Relaxed structures: PbSnS2

In PbSnS2, every Pb atom was replaced by Zn, Sr, Cd or Hg. Each began in the structure of PbSnS2, and the atoms and the lattice relaxed within its symmetry.

PbSnS2 (Pmc21), relaxed in rVV10 (our DFT code):
{"group": "Pmc2_1", "cell": {"a": 4.152, "b": 4.369, "c": 11.696}, "sites": [["Pb", "2a", 0, 0.1178, 0.0008], ["S", "2a", 0, 0.2112, 0.7585], ["S", "2b", 0.5, 0.3181, 0.4668], ["Sn", "2b", 0.5, 0.389, 0.2439]]}

PbSnS2 (Pmc21), relaxed in vdW-DF2 (VASP):
{"group": "Pmc2_1", "cell": {"a": 4.25, "b": 4.559, "c": 12.303}, "sites": [["Pb", "2a", 0, 0.0601, 0.9931], ["S", "2a", 0, 0.1713, 0.7606], ["S", "2b", 0.5, 0.3612, 0.4671], ["Sn", "2b", 0.5, 0.4385, 0.2491]]}

PbSnS2 (Pmc21), relaxed in r2SCAN+rVV10 (our DFT code):
{"group": "Pmc2_1", "cell": {"a": 4.054, "b": 4.345, "c": 11.449}, "sites": [["Pb", "2a", 0, 0.1353, 0.0031], ["S", "2a", 0, 0.2325, 0.7599], ["S", "2b", 0.5, 0.2964, 0.464], ["Sn", "2b", 0.5, 0.378, 0.243]]}

PbSnS2 (Pmc21), relaxed in rev-vdW-DF2 (CP2K):
{"group": "Pmc2_1", "cell": {"a": 4.173, "b": 4.368, "c": 11.778}, "sites": [["Pb", "2a", 0, 0.1125, 0.9993], ["S", "2a", 0, 0.204, 0.7591], ["S", "2b", 0.5, 0.3241, 0.467], ["Sn", "2b", 0.5, 0.3921, 0.2446]]}

ZnSnS2 (Pmc21), unstable to distortion according to a learned potential, relaxed in r2SCAN+rVV10 (our DFT code):
{"group": "Pmc2_1", "cell": {"a": 3.86, "b": 4.589, "c": 11.49}, "sites": [["S", "2a", 0, 0.1482, 0.2451], ["S", "2b", 0.5, 0.323, 0.5319], ["Sn", "2b", 0.5, 0.243, 0.7533], ["Zn", "2a", 0, 0.2302, 0.4397]]}

ZnSnS2 (Pmc21), unstable to distortion according to a learned potential, relaxed in rev-vdW-DF2 (CP2K):
{"group": "Pmc2_1", "cell": {"a": 3.949, "b": 4.41, "c": 11.849}, "sites": [["S", "2a", 0, 0.0613, 0.2583], ["S", "2b", 0.5, 0.3767, 0.5189], ["Sn", "2b", 0.5, 0.366, 0.7454], ["Zn", "2a", 0, 0.1885, 0.4473]]}

SrSnS2 (Pmc21), relaxed in rVV10 (our DFT code):
{"group": "Pmc2_1", "cell": {"a": 4.217, "b": 4.272, "c": 12.032}, "sites": [["S", "2a", 0, 0.0526, 0.7447], ["S", "2b", 0.5, 0.4943, 0.4795], ["Sn", "2b", 0.5, 0.487, 0.7518], ["Sr", "2a", 0, 0.0072, 0.994]]}

SrSnS2 (Pmc21), relaxed in rev-vdW-DF2 (CP2K):
{"group": "Pmc2_1", "cell": {"a": 4.221, "b": 4.263, "c": 12.024}, "sites": [["S", "2a", 0, 0.0495, 0.745], ["S", "2b", 0.5, 0.4938, 0.4801], ["Sn", "2b", 0.5, 0.4917, 0.7508], ["Sr", "2a", 0, 0.0074, 0.9941]]}

CdSnS2 (P4/mmm), relaxed in rVV10 (our DFT code):
{"group": "P4/mmm", "cell": {"a": 4.035, "c": 5.704}, "sites": [["Cd", "1b", 0, 0, 0.5], ["S", "1a", 0, 0, 0], ["S", "1d", 0.5, 0.5, 0.5], ["Sn", "1c", 0.5, 0.5, 0]]}

CdSnS2 (P4/mmm), relaxed in rev-vdW-DF2 (CP2K):
{"group": "P4/mmm", "cell": {"a": 4.025, "c": 5.695}, "sites": [["Cd", "1b", 0, 0, 0.5], ["S", "1a", 0, 0, 0], ["S", "1d", 0.5, 0.5, 0.5], ["Sn", "1c", 0.5, 0.5, 0]]}

HgSnS2 (P4/mmm), relaxed in rVV10 (our DFT code):
{"group": "P4/mmm", "cell": {"a": 4.059, "c": 5.735}, "sites": [["Hg", "1b", 0, 0, 0.5], ["S", "1a", 0, 0, 0], ["S", "1d", 0.5, 0.5, 0.5], ["Sn", "1c", 0.5, 0.5, 0]]}

HgSnS2 (P4/mmm), relaxed in vdW-DF2 (VASP):
{"group": "P4/mmm", "cell": {"a": 4.183, "c": 5.91}, "sites": [["Hg", "1b", 0, 0, 0.5], ["S", "1a", 0, 0, 0], ["S", "1d", 0.5, 0.5, 0.5], ["Sn", "1c", 0.5, 0.5, 0]]}

HgSnS2 (P4/mmm), relaxed in r2SCAN+rVV10 (our DFT code):
{"group": "P4/mmm", "cell": {"a": 3.972, "c": 5.61}, "sites": [["Hg", "1a", 0, 0, 0], ["S", "1b", 0, 0, 0.5], ["S", "1c", 0.5, 0.5, 0], ["Sn", "1d", 0.5, 0.5, 0.5]]}

HgSnS2 (P4/mmm), relaxed in rev-vdW-DF2 (CP2K):
{"group": "P4/mmm", "cell": {"a": 4.044, "c": 5.719}, "sites": [["Hg", "1b", 0, 0, 0.5], ["S", "1a", 0, 0, 0], ["S", "1d", 0.5, 0.5, 0.5], ["Sn", "1c", 0.5, 0.5, 0]]}

CdSnS2 (Pmc21), held on the lattice of PbSnS2, relaxed in rVV10 (our DFT code):
{"group": "Pmc2_1", "cell": {"a": 4.154, "b": 4.362, "c": 11.726}, "sites": [["Cd", "2a", 0, 0.1046, 0.4671], ["S", "2a", 0, 0.0448, 0.7525], ["S", "2b", 0.5, 0.4403, 0.5105], ["Sn", "2b", 0.5, 0.4619, 0.74]]}

CdSnS2 (Pmc21), held on the lattice of PbSnS2, relaxed in r2SCAN+rVV10 (our DFT code):
{"group": "Pmc2_1", "cell": {"a": 4.055, "b": 4.342, "c": 11.474}, "sites": [["Cd", "2a", 0, 0.1051, 0.4664], ["S", "2a", 0, 0.0576, 0.7517], ["S", "2b", 0.5, 0.4424, 0.5117], ["Sn", "2b", 0.5, 0.4649, 0.7402]]}

CdSnS2 (Pmc21), held on the lattice of PbSnS2, relaxed in rev-vdW-DF2 (CP2K):
{"group": "Pmc2_1", "cell": {"a": 4.175, "b": 4.363, "c": 11.81}, "sites": [["Cd", "2a", 0, 0.1098, 0.4645], ["S", "2a", 0, 0.0421, 0.7537], ["S", "2b", 0.5, 0.4291, 0.5117], ["Sn", "2b", 0.5, 0.4595, 0.7401]]}
